Tetragonal Cu5Al4 from first principles

The starting structure is a calculated one from the Alexandria database (agm003266695).

How was it computed?
The geometry is from r2SCAN (our DFT code, 500 eV cutoff) under symmetry constraints. Single-point runs followed with the hybrid HSE06 (our DFT code). Values from PBEsol (our DFT code) and the machine-learned potential PET-MAD-S 1.6 follow a separate relaxation.

Computing times, on virtual CPUs of a shared AMD EPYC server
Method | k-points | One run
r2SCAN (our DFT code) | 8×8×8 | 39 s on 1 CPU
r2SCAN (VASP) | 8×8×8 | not given
PBEsol (our DFT code) | 8×8×8 | 38 s on 1 CPU
r2SCAN+rVV10 (our DFT code) | 8×8×8 | 27 s on 1 CPU
HSE06 (our DFT code) | 8×8×8 | 83 s on 8 CPUs
HISS (our DFT code) | 8×8×8 | 1.7 min on 8 CPUs
PET-MAD-S 1.6 | n/a | under 1 s on 1 CPU
One run is the wall time to compute the 9-atom cell from scratch, at fixed geometry with those k-points, plus any analysis of its bands, orbitals and charges, which differs between methods.

HSE06 tends to make a metal's bands too wide and its moments too large, so a GGA is often nearer to measurement. The density of states is a broadened average over interpolated bands, and can be 20% or more from the value at the Fermi level itself.

Where are the atoms?
The crystal is tetragonal (I4/mmm). Its primitive cell in fractional coordinates:
a, b, c = 5.879, 5.879, 5.879 Å; α, β, γ = 95.75°, 95.75°, 143.1°
Al 0 0.3185 0.3185
Al 0 0.6815 0.6815
Al 0.3185 0 0.3185
Al 0.6815 0 0.6815
Cu 0 0 0
Cu 0.3323 0.3323 0.6646
Cu 0.6677 0.6677 0.3354
Cu 0.3323 0.6677 0
Cu 0.6677 0.3323 0

What does the calculation predict?
Property | r2SCAN | HSE06 | PBEsol | PET-MAD-S 1.6
Formation energy (eV/atom) | −0.164 | n/a | −0.158 | −0.154
Volume per atom (Å³) | 12.86 | n/a | 12.82 | 12.99
Bulk modulus (GPa) | n/a | n/a | 129 | 111
Density of states at E_F (states/eV per atom) | 0.28 | 0.22 | 0.32 | n/a
Shear modulus (GPa) | n/a | n/a | 39 | 41
Debye temperature from elasticity (K) | n/a | n/a | 361 | 370
Highest phonon at Γ (cm⁻¹) | n/a | n/a | 325 | 324

It has no band gap in r2SCAN. It has none in HSE06 or HISS either. The force field EAM disagrees on the shear modulus, giving 65 GPa.

What is known of its stability?
At 0 K, PBEsol finds no imaginary vibration at the zone centre.